Relaxed structures: SnAu

Films of SnAu with (110) faces were cut to different thicknesses. Each has the bulk's composition, and bare surfaces. The in-plane lattice was held at the bulk's, and all atoms relaxed.

SnAu (Pm-3m), relaxed in r2SCAN (VASP):
{"group": "Pm-3m", "cell": {"a": 3.52}, "sites": [["Au", "1b", 0.5, 0.5, 0.5], ["Sn", "1a", 0, 0, 0]]}

The (110) surface of SnAu (Pm-3m), 7.4 Å film, relaxed in r2SCAN (VASP):
6
Lattice="3.52 0 0 0 4.978 0 0 0 17.9252" pbc="T T F"
Sn 0 2.489 6.43
Au 1.76 0 6.617
Sn 0 0 8.963
Au 1.76 2.489 8.963
Au 1.76 0 11.309
Sn 0 2.489 11.495

The (110) surface of SnAu (Pm-3m), 7.4 Å film, relaxed in PBEsol (VASP):
6
Lattice="3.4829 0 0 0 4.9255 0 0 0 17.9252" pbc="T T F"
Sn 0 2.463 6.449
Au 1.741 0 6.628
Sn 0 0 8.963
Au 1.741 2.463 8.963
Au 1.741 0 11.297
Sn 0 2.463 11.476

The (110) surface of SnAu (Pm-3m), 9.9 Å film, relaxed in r2SCAN (VASP):
8
Lattice="3.52 0 0 0 4.978 0 0 0 20.3878" pbc="T T F"
Sn 0 2.489 6.473
Au 1.76 0 6.654
Au 1.76 2.489 8.884
Sn 0 0 8.992
Sn 0 2.489 11.396
Au 1.76 0 11.504
Au 1.76 2.489 13.734
Sn 0 0 13.915

The (110) surface of SnAu (Pm-3m), 9.9 Å film, relaxed in PBEsol (VASP):
8
Lattice="3.4829 0 0 0 4.9255 0 0 0 20.3878" pbc="T T F"
Sn 0 2.463 6.486
Au 1.741 0 6.68
Au 1.741 2.463 8.89
Sn 0 0 9.009
Sn 0 2.463 11.379
Au 1.741 0 11.498
Au 1.741 2.463 13.708
Sn 0 0 13.901

The (110) surface of SnAu (Pm-3m), 12.3 Å film, relaxed in r2SCAN (VASP):
10
Lattice="3.52 0 0 0 4.978 0 0 0 22.8503" pbc="T T F"
Sn 0 2.489 6.465
Au 1.76 0 6.688
Au 1.76 2.489 8.83
Sn 0 0 9.052
Au 1.76 0 11.425
Sn 0 2.489 11.425
Sn 0 0 13.799
Au 1.76 2.489 14.02
Au 1.76 0 16.162
Sn 0 2.489 16.385

The (110) surface of SnAu (Pm-3m), 12.3 Å film, relaxed in PBEsol (VASP):
10
Lattice="3.4829 0 0 0 4.9255 0 0 0 22.8503" pbc="T T F"
Sn 0 2.463 6.505
Au 1.741 0 6.7
Au 1.741 2.463 8.892
Sn 0 0 9.049
Au 1.741 0 11.425
Sn 0 2.463 11.425
Sn 0 0 13.801
Au 1.741 2.463 13.958
Au 1.741 0 16.15
Sn 0 2.463 16.345

The (110) surface of SnAu (Pm-3m), 14.8 Å film, relaxed in r2SCAN (VASP):
12
Lattice="3.52 0 0 0 4.978 0 0 0 25.3129" pbc="T T F"
Sn 0 2.489 6.373
Au 1.76 0 6.593
Au 1.76 2.489 8.728
Sn 0 0 9.001
Au 1.76 0 11.372
Sn 0 2.489 11.461
Sn 0 0 13.852
Au 1.76 2.489 13.94
Sn 0 2.489 16.312
Au 1.76 0 16.585
Au 1.76 2.489 18.72
Sn 0 0 18.94

The (110) surface of SnAu (Pm-3m), 14.8 Å film, relaxed in PBEsol (VASP):
12
Lattice="3.4829 0 0 0 4.9255 0 0 0 25.3129" pbc="T T F"
Sn 0 2.463 6.436
Au 1.741 0 6.679
Au 1.741 2.463 8.802
Sn 0 0 9.048
Au 1.741 0 11.438
Sn 0 2.463 11.431
Sn 0 0 13.882
Au 1.741 2.463 13.875
Sn 0 2.463 16.265
Au 1.741 0 16.511
Au 1.741 2.463 18.634
Sn 0 0 18.877
